Relaxed structures: ZrVSi2

Films of ZrVSi2 with (100) faces were cut to different thicknesses. Each has the bulk's composition, and bare surfaces. Indices refer to the conventional cell of the ordered crystal (Pmn21). The in-plane lattice was held at the bulk's, and all atoms relaxed.

The (100) surface of ZrVSi2 (Pmn21), 3.7 Å film, relaxed in LDA (VASP):
8
Lattice="6.4194 0 0 0 5.032 0 0 0 14.8331" pbc="T T F"
Si 5.189 1.975 6.345
Si 1.707 0.549 6.4
Zr 2.7 3.1 6.548
V 5.936 4.441 6.833
V 0.483 1.925 8
Zr 3.72 0.584 8.285
Si 4.712 3.065 8.433
Si 1.231 4.491 8.489

The (100) surface of ZrVSi2 (Pmn21), 5.5 Å film, relaxed in LDA (VASP):
12
Lattice="6.4194 0 0 0 5.032 0 0 0 16.6662" pbc="T T F"
Si 1.569 0.664 6.387
Si 5.384 1.863 6.411
Zr 2.684 3.134 6.558
V 5.924 4.363 6.805
Zr 3.763 0.569 8.333
V 0.543 2.062 8.333
Si 4.598 3.098 8.333
Si 1.293 4.418 8.333
V 5.924 4.363 9.862
Zr 2.684 3.134 10.108
Si 1.569 0.664 10.279
Si 5.384 1.863 10.255

The (100) surface of ZrVSi2 (Pmn21), 7.3 Å film, relaxed in LDA (VASP):
16
Lattice="6.4194 0 0 0 5.032 0 0 0 18.4993" pbc="T T F"
Si 1.548 0.649 6.426
Si 5.423 1.92 6.386
Zr 2.664 3.123 6.549
V 5.891 4.431 6.788
Zr 3.715 0.615 8.265
Si 4.625 3.159 8.312
V 0.5 1.913 8.419
Si 1.222 4.318 8.361
Si 5.197 1.802 10.138
V 5.919 4.43 10.081
Si 1.794 0.643 10.187
Zr 2.704 3.131 10.234
V 0.528 1.914 11.711
Zr 3.755 0.607 11.95
Si 4.871 3.165 12.073
Si 0.997 4.436 12.113
